Relaxed structures from a DFT study of interstitial Mo in PbTiO3 (P4mm)

They can include metastable forms and reference structures, such as a clean host or a free molecule. Learned potentials proposed many of the starting structures, and made any amorphous part.

A periodic cell (MoO36Pb12Ti12, charge +5, atomic moments summing to 0.9 μB), relaxed in r2SCAN:
61
Lattice="7.6846 -3.8423 4.4826 3.8423 7.6846 -4.4826 -3.8423 7.6846 4.4826" pbc="T T T"
O 3.905 5.787 -2.898
Ti 5.694 5.722 -2.194
O 2.013 5.804 -0.669
O 2.016 9.548 -0.721
O 5.616 5.736 -0.431
Pb 0.084 3.83 -0.032
Pb 0.02 11.534 -0.011
Pb 7.684 3.835 0.124
Pb 7.55 7.523 0.071
Pb 3.833 7.677 0.101
Pb 3.791 11.509 0.131
Pb 3.876 3.827 0.18
O 0.076 1.848 1.548
O 0.109 5.926 1.526
O 0.08 9.412 1.565
O 1.874 3.799 1.734
O 9.569 3.82 1.679
O 5.74 7.675 1.694
O 1.955 -0.024 1.81
O 7.672 1.909 1.786
O 3.785 5.814 1.844
O 7.665 5.769 1.758
O 3.735 9.498 1.833
O 1.844 11.529 1.789
O 5.785 -0.034 1.862
O 3.829 1.901 1.875
O 5.728 3.863 1.945
Ti 9.698 1.922 2.048
Ti 9.707 5.737 1.988
Ti 5.727 5.815 2.233
Ti 5.68 9.56 2.201
Ti 1.853 1.908 2.255
Ti 5.795 1.955 2.278
Ti 1.951 5.653 2.261
O 1.643 7.663 2.257
Ti 1.921 9.693 2.32
Mo -0.33 7.628 2.46
O -1.589 6.268 3.391
O -1.608 9.051 3.417
Pb 7.899 3.917 3.819
O 5.789 -1.974 4.017
O 1.728 1.955 4.012
O 1.853 5.526 4.025
O 5.797 5.937 4.019
O 5.73 9.504 3.963
O 5.835 1.813 4.055
O 1.905 9.756 4.096
Pb -3.665 7.653 4.426
Pb 3.595 3.809 4.477
Pb 3.711 7.819 4.545
Pb 0.086 7.675 5.129
O 5.891 3.843 5.685
O 5.875 -0.013 6.115
Ti 5.634 1.819 6.152
O 3.799 1.895 6.193
O 3.804 5.683 6.199
Ti 5.649 5.832 6.199
O 5.832 7.669 6.169
O 1.84 3.78 6.266
O -0.039 5.745 6.358
Ti 1.91 5.656 6.745

A periodic cell (MoO69Pb23Ti23, charge +4, atomic moments summing to 1.8 μB), relaxed in r2SCAN:
116
Lattice="-11.5269 3.8423 0 0 -11.5269 4.4826 -3.8423 7.6846 8.9651" pbc="T T T"
Pb -0.035 -0.01 0.094
O -9.625 -0.021 1.643
O -7.662 1.921 1.608
O -3.827 -1.925 1.72
O -5.762 -0.003 1.668
O -1.914 -0.002 1.675
O -11.546 1.902 1.746
O -3.823 1.917 1.664
O -9.601 3.856 1.675
O -1.883 -3.852 1.85
Ti -9.56 -1.957 2.027
Ti -9.564 1.938 2.03
Ti -5.77 -1.894 2.096
Ti -5.749 1.932 2.057
Ti -1.909 1.914 2.121
Ti -1.934 -1.882 2.191
O -9.555 -1.875 3.787
O -9.555 1.842 3.797
O -5.769 1.92 3.835
O -5.746 -5.685 3.947
O -5.831 -1.877 3.867
Pb -11.374 0.033 3.894
O -1.907 1.914 3.879
O -9.641 5.792 3.878
O -1.912 -5.904 3.956
O -9.656 -5.723 3.952
O -1.922 -1.774 3.966
Pb -4.041 -3.784 4.407
Pb -3.927 -7.811 4.457
Pb -11.467 -3.904 4.494
Pb -7.61 0.023 4.481
Pb -3.923 0.158 4.455
Pb -7.651 3.856 4.542
Pb -11.439 3.953 4.476
Pb -7.687 -7.65 4.583
Pb -7.726 -3.801 4.551
Pb -3.878 3.847 4.578
O -1.825 -3.823 5.621
O -11.455 -1.796 6.011
O -11.45 1.822 6.005
O -5.758 -7.671 6.107
O -1.912 -7.691 6.142
O -7.702 -5.754 6.139
O -3.878 -5.69 6.087
O -9.627 -3.826 6.149
O -5.824 -3.794 6.131
O -3.879 -1.929 6.098
O -5.742 0.02 6.114
O -3.835 1.95 6.12
O -9.625 3.845 6.131
O -5.755 3.827 6.118
O -13.425 3.887 6.149
O -11.53 -5.758 6.154
Ti -2.037 -5.84 6.164
O -7.736 -1.809 6.176
Ti -2.025 -1.796 6.174
O -7.704 1.867 6.17
O -7.671 5.737 6.165
O -11.512 5.782 6.16
O -13.44 7.727 6.176
Ti -9.618 -5.755 6.593
Ti -5.8 -5.742 6.56
Ti -5.801 -1.893 6.601
O -9.859 0.011 6.569
Ti -5.755 1.913 6.618
Ti -9.581 5.74 6.642
Ti -13.431 5.811 6.606
Ti -5.75 5.771 6.598
Ti -9.575 -1.975 6.686
Ti -9.547 1.993 6.663
Mo -11.881 0.017 6.934
O -13.172 -1.397 7.864
O -13.158 1.434 7.871
O -5.769 -5.781 8.32
O -9.595 -2.076 8.45
O -5.775 -1.89 8.355
O -5.747 1.885 8.377
O -9.561 2.096 8.427
O -9.588 5.685 8.403
O -13.463 5.779 8.364
O -5.735 5.751 8.356
O -13.523 9.575 8.488
Pb -7.652 -3.876 9.043
Pb -3.739 -3.858 8.976
Pb -3.882 0.026 9.041
Pb -11.48 3.805 9.012
Pb -7.647 7.646 9.046
Pb -11.511 7.66 9.011
Pb -11.48 -3.838 9.07
Pb -7.665 -0.021 9.083
Pb -7.653 3.849 9.085
Pb -3.875 3.836 9.055
Pb -11.374 -0.041 9.564
O -3.8 -5.754 10.607
O -5.736 -3.863 10.626
O -3.792 -1.952 10.592
O -5.746 -0.021 10.605
O -13.429 3.789 10.607
O -11.507 5.742 10.561
O -9.593 -3.875 10.698
O -7.654 -1.95 10.672
O -13.398 -0.014 10.701
O -11.505 1.915 10.741
O -7.655 1.92 10.692
O -3.849 1.886 10.658
O -9.585 3.848 10.684
O -11.507 -1.938 10.801
O -9.52 -0.016 10.83
Ti -5.725 -1.965 11.065
Ti -5.765 1.881 11.145
Ti -9.521 -2.017 11.172
Ti -13.481 -1.944 11.217
Ti -13.465 1.935 11.163
Ti -9.554 1.98 11.156
O -5.716 -1.934 12.824
O -9.506 -1.991 12.933

A periodic cell (MoO69Pb23Ti23, charge +2, atomic moments summing to 3.6 μB), relaxed in r2SCAN:
116
Lattice="-11.5269 3.8423 0 0 -11.5269 4.4826 -3.8423 7.6846 8.9651" pbc="T T T"
O -3.867 -1.948 1.656
O -9.58 -0.02 1.654
O -5.745 -0.003 1.666
O -7.665 1.893 1.657
O -3.864 1.954 1.657
O -2.028 0.003 1.802
O -11.532 1.815 1.805
O -9.502 3.843 1.799
Mo -11.528 3.841 1.895
Ti -9.61 -1.923 2.116
Ti -5.778 -1.922 2.124
Ti -5.766 1.92 2.128
Ti -2.021 -2.011 2.185
Ti -9.517 1.825 2.176
Ti -2.015 2.013 2.185
O -9.639 -5.79 3.818
O -5.773 -5.778 3.885
O -1.911 -5.768 3.885
O -2.019 -2.008 3.936
O -9.617 -1.93 3.877
O -5.764 -1.932 3.885
O -9.518 1.831 3.928
O -5.765 1.913 3.887
O -2.016 2.003 3.936
O -9.522 5.851 3.934
Pb -11.527 -3.815 4.549
Pb -7.667 -7.673 4.553
Pb -3.872 -7.647 4.558
Pb -7.647 -3.809 4.567
Pb -3.865 -3.849 4.597
Pb -11.535 -0.013 4.583
Pb -7.666 -0.02 4.589
Pb -3.866 -0.015 4.593
Pb -7.694 3.813 4.568
Pb -3.862 3.835 4.572
Pb -11.538 3.832 4.803
O -1.946 -7.664 6.146
O -7.664 -5.735 6.148
O -9.581 -3.82 6.144
O -5.785 -7.68 6.159
O -3.847 -5.766 6.181
O -5.765 -3.838 6.192
O -1.926 -3.849 6.195
O -11.527 -1.933 6.158
O -7.68 -1.919 6.179
O -3.852 -1.928 6.207
O -9.61 -0.006 6.178
O -5.757 -0.007 6.186
O -11.533 1.917 6.183
O -7.682 1.91 6.184
O -3.853 1.924 6.181
O -13.455 3.837 6.186
O -9.608 3.84 6.171
O -5.776 3.827 6.158
O -11.532 5.761 6.173
O -7.694 5.765 6.161
O -13.451 7.678 6.163
O -11.528 -5.661 6.283
Ti -5.754 -5.767 6.634
Ti -1.916 -5.759 6.625
Ti -9.605 -1.91 6.62
Ti -1.947 -1.944 6.644
Ti -9.586 1.898 6.62
Ti -5.766 1.91 6.63
Ti -5.801 5.727 6.562
Ti -13.48 5.78 6.623
Ti -9.592 5.792 6.611
Ti -9.513 -5.669 6.664
Ti -5.772 -1.92 6.654
O -5.732 5.798 8.326
O -13.476 9.637 8.33
O -5.776 -5.773 8.396
O -13.442 -1.935 8.386
O -9.615 -1.93 8.379
O -5.768 -1.92 8.417
O -13.459 1.905 8.403
O -9.593 1.909 8.379
O -5.755 1.927 8.388
O -13.475 5.784 8.379
O -9.595 5.786 8.371
Pb -11.514 -3.847 9.045
Pb -7.687 -3.826 9.048
Pb -3.84 -3.845 8.958
Pb -11.509 -0.003 9.036
Pb -7.712 0.026 9.036
Pb -3.843 0.033 9.026
Pb -7.71 3.819 9.04
Pb -3.847 3.84 9.032
Pb -11.501 3.864 9.038
Pb -11.498 7.665 9.031
Pb -7.704 7.687 9.034
O -3.843 -5.744 10.646
O -5.741 -3.844 10.639
O -11.519 -1.923 10.627
O -7.698 -1.907 10.632
O -3.841 -1.942 10.623
O -13.468 -0.003 10.632
O -9.616 0.002 10.635
O -5.759 0.018 10.618
O -11.515 1.924 10.61
O -7.69 1.912 10.639
O -3.844 1.934 10.635
O -9.613 3.838 10.627
O -5.794 3.825 10.627
O -13.448 3.857 10.604
O -11.524 5.76 10.626
O -9.604 -3.833 10.658
Ti -13.411 -1.954 11.048
Ti -5.802 -1.869 11.017
Ti -13.403 1.964 11.016
Ti -9.608 -1.91 11.093
Ti -9.598 1.922 11.087
Ti -5.763 1.923 11.09
Pb -3.853 -3.801 12.503
O -5.718 -1.95 12.784
O -9.608 -1.91 12.853

A periodic cell (MoO69Pb23Ti23, charge +6), relaxed in r2SCAN:
116
Lattice="-11.5269 3.8423 0 0 -11.5269 4.4826 -3.8423 7.6846 8.9651" pbc="T T T"
O -1.793 0.106 1.367
O -11.448 2.076 1.36
Ti -2.129 -2.085 1.551
O -9.665 -0.021 1.618
O -3.881 1.893 1.637
O -3.886 -1.848 1.727
O -5.821 0.03 1.669
O -7.688 2.001 1.71
O -9.865 3.817 2.044
Ti -9.655 -1.948 2.114
Ti -5.851 -1.907 2.118
Ti -9.479 1.782 2.09
Ti -2.076 2.092 2.104
Ti -5.773 1.936 2.161
Mo -11.782 3.612 2.349
O -1.41 -1.384 3.319
O -9.643 -5.821 3.846
O -9.684 1.782 3.84
O -5.765 -5.755 3.897
O -1.897 -5.837 3.871
O -5.855 -1.958 3.877
O -9.697 -1.93 3.88
O -5.737 1.917 3.921
O -2.081 1.885 3.852
O -9.494 5.874 4.044
Pb -7.593 -7.647 4.499
Pb -3.88 -7.579 4.52
Pb -11.541 -3.719 4.501
Pb -3.921 -3.853 4.601
Pb -7.7 -3.836 4.586
Pb -7.686 -0.071 4.589
Pb -11.512 0.006 4.555
Pb -3.865 0.02 4.558
Pb -7.665 3.839 4.604
Pb -3.887 3.866 4.612
Pb -11.434 3.913 5.04
O -5.784 -3.864 6.146
O -5.741 -7.675 6.171
O -1.896 -7.643 6.208
O -7.725 -5.835 6.234
O -3.839 -5.731 6.162
O -9.708 -3.887 6.239
O -1.914 -3.794 6.187
O -7.729 -1.965 6.193
O -11.546 -1.905 6.173
O -3.838 -1.917 6.189
O -9.648 -0.023 6.196
O -5.796 -0.028 6.169
O -7.715 1.909 6.185
O -3.866 1.885 6.187
O -11.539 1.964 6.194
O -13.418 3.829 6.169
O -5.783 3.839 6.209
O -11.528 5.771 6.244
O -7.664 5.753 6.24
O -13.463 7.661 6.194
O -9.588 3.84 6.257
O -3.873 5.766 6.321
O -11.572 -6.002 6.546
Ti -5.789 -1.934 6.63
Ti -9.592 1.831 6.645
Ti -5.797 1.885 6.615
Ti -13.516 5.773 6.631
Ti -5.759 -5.781 6.654
Ti -1.92 -5.696 6.654
Ti -9.641 -1.944 6.668
Ti -1.974 -1.946 6.722
Ti -5.791 5.724 6.718
Ti -9.55 5.84 6.662
Ti -9.531 -5.689 6.774
O -5.76 -5.775 8.412
O -5.775 -1.955 8.389
O -13.474 -1.885 8.412
O -9.633 -1.946 8.426
O -9.575 1.884 8.412
O -5.784 1.911 8.376
O -13.526 5.78 8.393
O -9.585 5.834 8.425
O -13.346 9.658 8.369
O -13.5 1.894 8.479
O -5.841 5.698 8.541
Pb -7.887 3.648 8.9
Pb -3.79 3.652 8.89
Pb -7.892 7.823 8.906
Pb -3.876 -3.862 9.04
Pb -7.699 -0.043 9.048
Pb -3.896 -0.049 9.034
Pb -11.521 7.654 8.984
Pb -11.53 -3.828 9.058
Pb -7.654 -3.829 9.098
Pb -11.532 -0.014 9.053
Pb -11.557 3.863 9.058
O -11.528 -1.928 10.611
O -5.778 -0.008 10.621
O -11.52 1.933 10.639
O -7.692 1.933 10.633
O -3.871 1.909 10.599
O -13.473 3.848 10.633
O -9.619 3.858 10.606
O -11.578 5.77 10.629
O -9.605 -3.826 10.72
O -3.866 -1.969 10.703
O -7.701 -1.92 10.697
O -13.499 -0.011 10.689
O -9.622 0.015 10.674
O -5.742 3.834 10.676
O -5.751 -3.872 10.824
Ti -13.406 1.962 11.035
Ti -13.404 -1.947 11.094
Ti -9.626 -1.881 11.088
Ti -5.807 -1.879 11.128
Ti -9.606 1.936 11.088
Ti -5.78 1.876 11.075
Pb -3.74 -3.719 12.634
O -9.654 -1.894 12.863
O -5.722 -1.818 12.884

A periodic cell (MoO69Pb23Ti23, charge +3, atomic moments summing to 0.9 μB), relaxed in r2SCAN:
116
Lattice="-11.5269 3.8423 0 0 -11.5269 4.4826 -3.8423 7.6846 8.9651" pbc="T T T"
Pb -11.547 3.843 0.088
O -9.624 -0.024 1.628
O -7.656 1.916 1.602
O -3.823 -1.923 1.706
O -5.754 -0.001 1.654
O -1.9 0.008 1.658
O -11.533 1.898 1.717
O -3.819 1.918 1.665
O -9.591 3.853 1.665
O -1.875 -3.856 1.813
Ti -9.556 -1.956 2.015
Ti -9.556 1.938 2.01
Ti -5.764 -1.891 2.09
Ti -5.744 1.929 2.065
Ti -1.899 1.937 2.117
Ti -1.924 -1.882 2.156
O -9.567 -1.865 3.775
O -9.569 1.832 3.78
O -5.762 1.918 3.841
O -1.898 -5.905 3.917
O -9.636 -5.727 3.939
O -5.738 -5.697 3.926
O -5.823 -1.87 3.859
O -1.904 -1.78 3.923
Pb -11.363 0.044 3.88
O -1.891 1.922 3.877
O -9.624 5.79 3.876
Pb -4.04 -3.789 4.408
Pb -3.885 -7.772 4.492
Pb -11.478 -3.891 4.503
Pb -7.617 0.011 4.509
Pb -3.887 0.116 4.491
Pb -11.453 3.934 4.488
Pb -7.667 -7.644 4.578
Pb -7.723 -3.792 4.572
Pb -7.659 3.832 4.559
Pb -3.864 3.831 4.582
O -1.891 -3.825 5.615
O -11.445 -1.843 6.006
O -11.443 1.853 6
O -5.75 -7.676 6.112
O -1.898 -7.681 6.129
O -7.686 -5.758 6.138
O -3.871 -5.703 6.075
O -5.818 -3.799 6.131
O -3.875 -1.928 6.096
O -5.742 0.019 6.119
O -3.832 1.938 6.127
O -9.609 3.838 6.14
O -5.748 3.822 6.117
O -13.415 3.865 6.134
O -11.518 -5.762 6.151
Ti -1.983 -5.782 6.194
O -9.605 -3.83 6.156
Ti -1.98 -1.868 6.211
O -7.735 -1.819 6.178
O -7.709 1.867 6.177
O -7.664 5.737 6.161
O -11.507 5.779 6.155
O -13.429 7.713 6.177
O -9.835 0.006 6.513
Ti -9.602 -5.749 6.591
Ti -5.77 -5.747 6.57
Ti -5.784 -1.898 6.6
Ti -5.759 1.909 6.611
Ti -9.577 5.73 6.631
Ti -13.424 5.779 6.602
Ti -5.745 5.767 6.591
Ti -9.598 -1.955 6.708
Ti -9.578 1.965 6.687
Mo -11.903 0.007 6.927
O -13.181 -1.425 7.931
O -13.166 1.45 7.941
O -5.745 -5.786 8.33
O -5.727 5.747 8.35
O -5.762 -1.898 8.356
O -5.743 1.884 8.37
O -9.587 5.692 8.393
O -13.449 5.752 8.36
O -9.57 -2.077 8.475
O -9.546 2.079 8.455
O -13.506 9.573 8.476
Pb -7.645 -3.876 9.036
Pb -3.727 -3.868 8.98
Pb -3.869 0.01 9.033
Pb -11.475 3.801 9.01
Pb -3.867 3.835 9.036
Pb -11.49 7.666 9
Pb -7.633 7.664 9.048
Pb -11.476 -3.842 9.071
Pb -7.649 -0.022 9.077
Pb -7.65 3.844 9.071
Pb -11.365 -0.048 9.528
O -3.792 -5.762 10.611
O -5.727 -3.866 10.629
O -3.78 -1.955 10.589
O -5.733 -0.03 10.588
O -3.84 1.883 10.632
O -13.419 3.79 10.598
O -11.503 5.744 10.554
O -9.581 -3.878 10.692
O -7.641 -1.957 10.668
O -13.384 -0.019 10.699
O -11.496 1.911 10.723
O -7.65 1.917 10.678
O -9.577 3.852 10.679
O -11.496 -1.94 10.786
O -9.514 -0.018 10.809
Ti -5.714 -1.966 11.061
Ti -5.755 1.877 11.116
Ti -9.549 1.978 11.133
Ti -13.464 -1.953 11.204
Ti -9.513 -2.014 11.159
Ti -13.45 1.928 11.15
O -5.704 -1.932 12.82
O -9.501 -1.993 12.917

A periodic cell (MoO69Pb23Ti23, charge +5, atomic moments summing to 0.9 μB), relaxed in r2SCAN:
116
Lattice="-11.5269 3.8423 0 0 -11.5269 4.4826 -3.8423 7.6846 8.9651" pbc="T T T"
O -1.829 0.13 1.417
O -11.423 2.043 1.433
Ti -2.098 -2.046 1.657
O -3.891 -1.857 1.715
O -9.653 -0.014 1.657
O -5.816 0.035 1.688
O -3.882 1.912 1.659
O -7.69 1.996 1.716
O -9.831 3.812 1.993
Ti -9.648 -1.941 2.137
Ti -5.842 -1.904 2.13
Ti -9.491 1.805 2.14
Ti -2.058 2.081 2.118
Ti -5.774 1.94 2.173
Mo -11.781 3.623 2.411
O -1.5 -1.444 3.385
O -9.653 -5.819 3.847
O -5.768 -5.754 3.908
O -1.902 -5.816 3.887
O -9.688 -1.924 3.901
O -5.838 -1.949 3.889
O -9.654 1.798 3.901
O -5.748 1.929 3.932
O -2.046 1.881 3.873
O -9.51 5.868 4.037
Pb -7.621 -7.657 4.526
Pb -3.88 -7.587 4.535
Pb -11.544 -3.733 4.527
Pb -7.711 -3.836 4.598
Pb -3.919 -3.848 4.609
Pb -7.685 -0.056 4.608
Pb -11.518 0.02 4.581
Pb -3.841 0.015 4.571
Pb -7.671 3.845 4.626
Pb -3.893 3.867 4.627
Pb -11.449 3.9 5.072
O -5.749 -7.673 6.173
O -1.897 -7.64 6.206
O -7.732 -5.823 6.223
O -3.844 -5.732 6.168
O -9.702 -3.883 6.233
O -5.785 -3.857 6.154
O -1.921 -3.795 6.201
O -7.725 -1.962 6.204
O -11.548 -1.9 6.184
O -3.838 -1.914 6.196
O -9.641 -0.02 6.217
O -5.792 -0.022 6.188
O -7.708 1.914 6.206
O -3.864 1.891 6.199
O -11.542 1.96 6.24
O -13.427 3.833 6.215
O -5.783 3.843 6.23
O -13.462 7.665 6.192
O -9.592 3.844 6.284
O -11.529 5.769 6.27
O -7.666 5.758 6.261
O -3.874 5.767 6.307
O -11.575 -5.962 6.455
Ti -5.773 -5.778 6.65
Ti -5.789 -1.926 6.642
Ti -5.79 1.894 6.635
Ti -1.925 -5.702 6.659
Ti -9.64 -1.946 6.672
Ti -1.977 -1.946 6.742
Ti -9.585 1.839 6.671
Ti -5.786 5.735 6.745
Ti -13.515 5.787 6.657
Ti -9.553 5.841 6.687
Ti -9.558 -5.707 6.766
O -5.775 -5.777 8.406
O -9.632 -1.954 8.43
O -5.777 -1.951 8.402
O -13.474 -1.894 8.417
O -9.569 1.887 8.435
O -5.779 1.912 8.395
O -13.523 5.796 8.416
O -9.589 5.838 8.448
O -13.359 9.651 8.359
O -13.504 1.893 8.497
O -5.806 5.73 8.553
Pb -3.785 3.706 8.943
Pb -7.862 7.812 8.947
Pb -7.851 3.687 8.955
Pb -11.53 7.672 9.015
Pb -3.885 -3.866 9.061
Pb -11.53 -3.839 9.069
Pb -7.664 -3.837 9.104
Pb -11.529 -0.016 9.062
Pb -7.701 -0.029 9.061
Pb -3.893 -0.026 9.051
Pb -11.549 3.865 9.078
O -11.525 -1.928 10.617
O -5.778 0.003 10.628
O -11.523 1.932 10.648
O -3.866 1.918 10.624
O -13.471 3.851 10.644
O -9.623 3.856 10.626
O -11.572 5.77 10.644
O -9.607 -3.827 10.725
O -3.866 -1.962 10.699
O -7.704 -1.919 10.694
O -13.495 -0.008 10.686
O -9.624 0.014 10.679
O -7.693 1.932 10.652
O -5.753 3.835 10.668
O -5.751 -3.867 10.814
Ti -13.416 1.956 11.035
Ti -13.411 -1.937 11.088
Ti -9.626 -1.884 11.1
Ti -5.806 -1.878 11.116
Ti -9.608 1.933 11.101
Ti -5.775 1.893 11.091
Pb -3.756 -3.702 12.725
O -9.655 -1.893 12.872
O -5.723 -1.825 12.87

A periodic cell (MoO36Pb12Ti12, charge +4, atomic moments summing to 1.8 μB), relaxed in r2SCAN:
61
Lattice="7.6846 -3.8423 4.4826 3.8423 7.6846 -4.4826 -3.8423 7.6846 4.4826" pbc="T T T"
Pb 3.878 7.707 -3.894
O 3.758 5.783 -2.611
Ti 5.721 5.708 -2.199
O 1.705 9.684 -0.476
O 1.903 2.068 -0.381
O 1.759 5.772 -0.43
O 5.724 5.752 -0.439
Pb 7.826 3.837 -0.047
Pb 3.564 11.547 0.007
Pb 3.795 3.868 0.125
Pb 3.685 7.571 0.096
Pb -0.043 7.725 0.121
Pb -0.07 11.563 0.134
Pb 0 3.874 0.195
O 5.795 0.017 1.648
O 7.729 1.954 1.561
O 7.711 5.733 1.565
O 5.819 7.7 1.648
O 5.701 3.849 1.684
O 1.862 7.71 1.709
Ti 5.618 9.545 1.69
O 3.763 9.628 1.725
O 3.797 1.954 1.801
O 9.589 3.859 1.813
O -0.082 5.814 1.805
O 3.79 5.804 1.765
O -0.107 9.546 1.82
O 1.781 11.501 1.777
O 1.893 0.011 1.882
O -0.057 1.948 1.886
O 1.862 3.892 1.919
Ti 5.838 1.949 2.007
Ti 5.817 5.767 2.002
Ti 1.854 5.84 2.239
Ti 9.504 5.791 2.25
Ti 1.821 9.602 2.228
Ti 9.52 1.916 2.288
Ti 1.892 1.959 2.279
Ti -1.93 9.694 2.325
O 6.073 10.157 3.367
O 5.918 -2.387 3.521
O 5.837 1.985 3.781
Pb 4.039 3.825 3.831
O 5.797 5.737 3.778
O -2.056 5.582 3.976
O 1.873 5.969 4.02
O 1.836 9.549 3.994
O 1.937 1.846 4.053
Pb 3.888 0.008 4.468
Pb 3.934 7.682 4.468
Pb -0.186 7.832 4.554
O 2.012 3.878 5.684
O 3.901 2.103 5.971
O 3.909 5.664 6.136
O 5.681 -0.007 6.185
O -0.13 5.707 6.219
Mo 1.848 5.821 6.252
O 5.68 7.716 6.272
Ti 5.743 1.876 6.701
O 5.524 3.861 6.652
Ti 3.52 3.816 6.904

A periodic cell (MoO69Pb23Ti23, charge +6), relaxed in r2SCAN:
116
Lattice="-11.5269 3.8423 0 0 -11.5269 4.4826 -3.8423 7.6846 8.9651" pbc="T T T"
Pb -0.042 -0.046 0.084
O -9.632 -0.023 1.646
O -7.654 1.92 1.603
O -3.816 1.932 1.645
O -3.818 -1.94 1.731
O -5.749 -0.001 1.668
O -1.92 -0.018 1.688
O -9.601 3.845 1.663
O -11.551 1.887 1.768
O -1.884 -3.864 1.882
Ti -9.539 -1.976 2.017
Ti -9.543 1.942 2.03
Ti -5.744 1.934 2.044
Ti -5.762 -1.893 2.08
Ti -1.909 1.901 2.114
Ti -1.933 -1.887 2.216
Pb -11.344 0.002 3.688
O -9.537 -1.876 3.778
O -9.541 1.826 3.798
O -5.755 1.917 3.827
O -9.667 -5.73 3.929
O -5.755 -5.68 3.914
O -5.828 -1.892 3.857
O -1.896 1.884 3.875
O -9.654 5.76 3.862
O -1.909 -5.908 3.991
O -1.915 -1.783 4.007
Pb -3.956 -7.855 4.413
Pb -11.48 -3.978 4.444
Pb -4.091 -3.788 4.371
Pb -7.577 0.019 4.432
Pb -3.932 0.179 4.426
Pb -11.436 3.99 4.441
Pb -7.718 -3.821 4.514
Pb -7.635 3.858 4.521
Pb -7.689 -7.66 4.556
Pb -3.881 3.837 4.568
O -1.742 -3.83 5.612
O -11.44 -1.682 5.994
O -11.439 1.697 6.021
O -5.758 -7.666 6.085
Ti -2.074 -5.867 6.089
O -11.536 -5.781 6.133
O -7.716 -5.748 6.124
O -3.878 -5.675 6.102
O -9.667 -3.827 6.143
O -5.836 -3.796 6.114
O -3.874 -1.959 6.117
Ti -2.058 -1.791 6.121
O -5.731 0.007 6.104
O -3.821 1.931 6.114
O -9.658 3.819 6.146
O -5.748 3.807 6.114
O -1.876 -7.682 6.166
O -7.74 -1.799 6.186
O -7.693 1.837 6.187
O -13.395 3.862 6.182
O -7.681 5.707 6.162
O -11.51 5.776 6.151
O -13.436 7.718 6.175
Ti -9.626 -5.778 6.575
Ti -5.82 -5.748 6.552
Ti -5.802 -1.897 6.603
Ti -5.732 1.9 6.621
Ti -9.582 5.735 6.646
Ti -13.425 5.806 6.612
Ti -5.754 5.752 6.597
Ti -9.526 -2.029 6.692
Ti -9.485 2.018 6.684
O -9.894 0 6.755
Mo -11.819 0.003 6.865
O -13.088 -1.337 7.775
O -13.094 1.35 7.798
O -5.795 -5.805 8.312
O -9.587 -2.124 8.448
O -5.771 -1.899 8.356
O -5.722 1.872 8.38
O -9.532 2.119 8.439
O -9.581 5.685 8.406
O -5.736 5.735 8.354
O -13.466 5.785 8.37
O -13.523 9.568 8.474
Pb -7.642 -3.906 9.042
Pb -3.761 -3.868 8.961
Pb -3.89 0.03 9.036
Pb -11.469 3.817 8.991
Pb -3.861 3.825 9.027
Pb -7.637 7.633 9.038
Pb -11.506 7.662 8.996
Pb -11.488 -3.854 9.055
Pb -7.645 -0.028 9.075
Pb -7.619 3.856 9.091
Pb -11.402 -0.048 9.542
O -11.5 5.743 10.546
O -3.804 -5.761 10.603
O -5.747 -3.879 10.623
O -3.792 -1.973 10.574
O -5.732 -0.026 10.617
O -13.424 3.78 10.605
O -9.594 -3.887 10.699
O -11.511 -1.935 10.737
O -7.654 -1.944 10.671
O -13.391 -0.027 10.65
O -11.513 1.892 10.681
O -7.649 1.898 10.705
O -3.85 1.893 10.683
O -9.589 3.843 10.68
O -9.552 -0.022 10.759
Ti -9.521 -2.032 11.139
Ti -5.724 -1.98 11.056
Ti -13.472 1.927 11.137
Ti -9.551 1.98 11.117
Ti -13.49 -1.96 11.201
Ti -5.766 1.864 11.161
O -5.703 -1.934 12.819
O -9.508 -1.978 12.904

A periodic cell (MoO36Pb12Ti12, charge +6), relaxed in r2SCAN:
61
Lattice="7.6846 -3.8423 4.4826 3.8423 7.6846 -4.4826 -3.8423 7.6846 4.4826" pbc="T T T"
O 3.826 5.862 -2.785
Ti 5.698 5.737 -2.683
Ti 1.924 9.526 -2.184
O 6.268 6.302 -1.003
O 1.925 5.79 -0.599
O 1.859 2.061 -0.519
O 1.96 9.482 -0.429
Pb 3.647 3.979 -0.053
Pb 11.382 3.824 0.044
Pb 7.635 4.066 0.005
Pb 3.858 7.643 0.128
Pb -0.07 11.411 0.15
Pb 3.803 11.412 0.053
Pb 0.073 7.693 0.231
Pb 7.616 7.682 0.763
O 2.108 0.03 1.414
O 5.518 0.002 1.413
O 3.81 1.731 1.409
O -0.055 1.902 1.705
O 1.976 3.85 1.676
O 5.695 3.867 1.716
O 9.512 3.892 1.653
O 3.841 5.779 1.736
O 3.855 9.56 1.714
O 1.988 11.53 1.73
O 7.629 1.844 1.78
Ti 1.845 1.978 1.824
Ti 5.779 1.996 1.79
O -0.039 5.703 1.827
O 1.895 7.653 1.836
O 0.004 9.597 1.799
O 7.626 5.755 1.869
O 5.734 7.675 1.943
Ti 9.537 1.954 2.112
Ti 1.945 5.727 2.24
Ti 1.956 9.602 2.201
Ti 5.661 5.691 2.347
Ti 5.67 9.648 2.328
Ti -1.9 5.786 2.357
Mo 3.816 0.014 2.608
O 5.252 -1.414 3.513
O 5.21 1.409 3.473
O 2.388 1.471 3.5
O 2.002 5.637 4.01
Pb 0.023 7.764 4.01
O 1.993 9.672 3.985
O -1.958 5.709 4.116
O 5.668 5.664 4.102
O 5.647 9.701 4.078
Pb 7.483 0.081 4.5
Pb 3.921 7.688 4.519
Pb 3.89 3.663 4.566
O -0.012 5.98 5.911
O 1.851 3.824 6.224
O 5.791 7.703 6.193
O 5.717 -0.018 6.333
O 5.71 3.806 6.34
Ti 1.947 5.726 6.308
O 3.805 5.834 6.272
O 3.802 1.922 6.363
Ti 5.705 5.803 6.664
